Relaxed structures: AlInN2

Films of AlInN2 with (11-20) faces were cut to different thicknesses. Each has the bulk's composition, and bare surfaces. Indices refer to the conventional cell of the ordered crystal (R3m). On the cubic axes of the simpler crystal in which In and Al aren't told apart, (11-20) is of the type {110}. The in-plane lattice was held at the bulk's, and all atoms relaxed.

The (11-20) surface of AlInN2 (R3m), 4.9 Å film, relaxed in PBEsol (VASP):
12
Lattice="5.7873 0.0005 0 -1.8834 5.3985 0 0 0 16.2981" pbc="T T F"
N 3.088 2.076 6.334
In 2.799 0.061 6.526
N -0.948 4.598 6.623
Al 4.689 2.799 6.769
N -0.068 1.909 8.149
In 1.975 2.661 8.149
N 2.175 4.753 8.149
Al -1.834 5.353 8.149
Al 4.689 2.799 9.529
N -0.948 4.598 9.675
In 2.799 0.061 9.772
N 3.088 2.076 9.964

The (11-20) surface of AlInN2 (R3m), 8.2 Å film, relaxed in PBEsol (VASP):
20
Lattice="5.7873 0.0005 0 -1.8834 5.3985 0 0 0 19.5962" pbc="T T F"
N 3.099 2.11 6.283
In 2.788 0.104 6.508
N -0.92 4.598 6.734
Al 4.669 2.806 6.867
In 1.942 2.675 8.035
N 2.153 4.767 8.076
N -0.09 1.921 8.198
Al -1.861 5.366 8.171
N 3.05 2.074 9.798
Al 4.834 2.679 9.798
N -1.053 4.641 9.798
In 1.012 5.35 9.798
N -0.09 1.921 11.398
Al -1.861 5.366 11.425
N 2.153 4.767 11.52
In 1.942 2.675 11.561
Al 4.669 2.806 12.729
N -0.92 4.598 12.862
In 2.788 0.104 13.089
N 3.099 2.11 13.313
